Relaxed structures: LiCu8

In LiCu8, a fraction x of the Li atoms was replaced by Ag. Every composition used one cell of 18 atoms with 2 of these sites, and the atoms and the lattice relaxed.

LiCu8 (C2/m), relaxed in r2SCAN:
{"group": "C2/m", "cell": {"a": 8.363, "b": 7.583, "c": 3.601, "beta": 115.18}, "sites": [["Cu", "4g", 0, 0.3337, 0], ["Cu", "4i", 0.1663, 0.5, 0.6663], ["Cu", "8j", 0.1676, 0.1676, 0.6677], ["Li", "2a", 0, 0, 0]]}

LiCu8 (C2/m), relaxed in PBEsol:
{"group": "C2/m", "cell": {"a": 8.332, "b": 7.553, "c": 3.586, "beta": 115.19}, "sites": [["Cu", "4g", 0, 0.3336, 0], ["Cu", "4i", 0.1664, 0.5, 0.6664], ["Cu", "8j", 0.1676, 0.1675, 0.6676], ["Li", "2a", 0, 0, 0]]}

LiCu8 (C2/m), relaxed in HSE06:
{"group": "C2/m", "cell": {"a": 8.501, "b": 7.717, "c": 3.65, "beta": 115.0}, "sites": [["Cu", "4g", 0, 0.3339, 0], ["Cu", "4i", 0.1661, 0.5, 0.6661], ["Cu", "8j", 0.1678, 0.1677, 0.6678], ["Li", "2a", 0, 0, 0]]}

LiAgCu16 (C2/m), relaxed in PBEsol:
{"group": "C2/m", "cell": {"a": 8.423, "b": 7.654, "c": 7.188, "beta": 114.91}, "sites": [["Ag", "2a", 0, 0, 0], ["Cu", "4g", 0, 0.3385, 0], ["Cu", "4h", 0, 0.3342, 0.5], ["Cu", "4i", 0.1613, 0.5, 0.8293], ["Cu", "4i", 0.1658, 0.5, 0.3338], ["Cu", "8j", 0.17, 0.1705, 0.3391], ["Cu", "8j", 0.1706, 0.1701, 0.831], ["Li", "2c", 0, 0, 0.5]]}

LiAgCu16 (C2/m), relaxed in HSE06:
{"group": "C2/m", "cell": {"a": 8.608, "b": 7.841, "c": 7.263, "beta": 114.49}, "sites": [["Ag", "2a", 0, 0, 0], ["Cu", "4g", 0, 0.3382, 0], ["Cu", "4h", 0, 0.3343, 0.5], ["Cu", "4i", 0.1623, 0.5, 0.8297], ["Cu", "4i", 0.1649, 0.5, 0.3335], ["Cu", "8j", 0.1701, 0.1706, 0.3391], ["Cu", "8j", 0.1707, 0.1701, 0.831], ["Li", "2c", 0, 0, 0.5]]}

AgCu8 (C2/m), relaxed in r2SCAN:
{"group": "C2/m", "cell": {"a": 8.53, "b": 7.761, "c": 3.628, "beta": 114.81}, "sites": [["Ag", "2a", 0, 0, 0], ["Cu", "4g", 0, 0.3388, 0], ["Cu", "4i", 0.1613, 0.5, 0.6608], ["Cu", "8j", 0.1729, 0.1731, 0.6729]]}

AgCu8 (C2/m), relaxed in PBEsol:
{"group": "C2/m", "cell": {"a": 8.492, "b": 7.725, "c": 3.611, "beta": 114.84}, "sites": [["Ag", "2a", 0, 0, 0], ["Cu", "4g", 0, 0.3385, 0], ["Cu", "4i", 0.1615, 0.5, 0.6611], ["Cu", "8j", 0.1726, 0.1727, 0.6725]]}

AgCu8 (C2/m), relaxed in HSE06:
{"group": "C2/m", "cell": {"a": 8.656, "b": 7.877, "c": 3.675, "beta": 114.65}, "sites": [["Ag", "2a", 0, 0, 0], ["Cu", "4g", 0, 0.3382, 0], ["Cu", "4i", 0.1618, 0.5, 0.6613], ["Cu", "8j", 0.1724, 0.1725, 0.6724]]}
